Relaxed structures: TaIrSi2

Films of TaIrSi2 with (100) faces were cut to different thicknesses. Each has the bulk's composition, and bare surfaces. Indices refer to the conventional cell of the ordered crystal (Pmn21). The in-plane lattice was held at the bulk's, and all atoms relaxed.

The (100) surface of TaIrSi2 (Pmn21), 4.1 Å film, relaxed in PBE (Quantum ESPRESSO):
8
Lattice="5.5979 0 0 0 5.0287 0 0 0 15.0654" pbc="T T F"
Si 4.266 1.824 6.229
Si 1.926 0.621 6.328
Ir 2.316 3.217 6.74
Ta 5.169 4.396 6.887
Ta 0.429 1.882 8.179
Ir 3.282 0.703 8.325
Si 3.672 3.135 8.737
Si 1.332 4.338 8.836

The (100) surface of TaIrSi2 (Pmn21), 6.2 Å film, relaxed in PBE (Quantum ESPRESSO):
12
Lattice="5.5979 0 0 0 5.0287 0 0 0 17.1307" pbc="T T F"
Si 4.38 1.832 6.339
Si 1.837 0.58 6.397
Ir 2.229 3.072 6.689
Ta 5.102 4.39 6.88
Ir 3.313 0.906 8.565
Ta 0.486 1.866 8.565
Si 3.649 3.228 8.565
Si 1.404 4.425 8.565
Ta 5.102 4.39 10.251
Ir 2.229 3.072 10.442
Si 1.837 0.58 10.734
Si 4.38 1.832 10.792

The (100) surface of TaIrSi2 (Pmn21), 8.3 Å film, relaxed in PBE (Quantum ESPRESSO):
16
Lattice="5.5979 0 0 0 5.0287 0 0 0 19.1961" pbc="T T F"
Si 4.538 1.793 6.313
Si 1.824 0.622 6.407
Ir 2.36 3.029 6.75
Ta 5.203 4.332 6.903
Ir 3.404 0.819 8.469
Ta 0.508 1.891 8.642
Si 3.678 3.248 8.648
Si 1.412 4.38 8.618
Si 1.92 0.734 10.548
Si 4.186 1.866 10.578
Ta 5.09 4.406 10.554
Ir 2.194 3.334 10.727
Ta 0.395 1.818 12.293
Ir 3.238 0.514 12.446
Si 3.774 3.136 12.789
Si 1.06 4.307 12.883
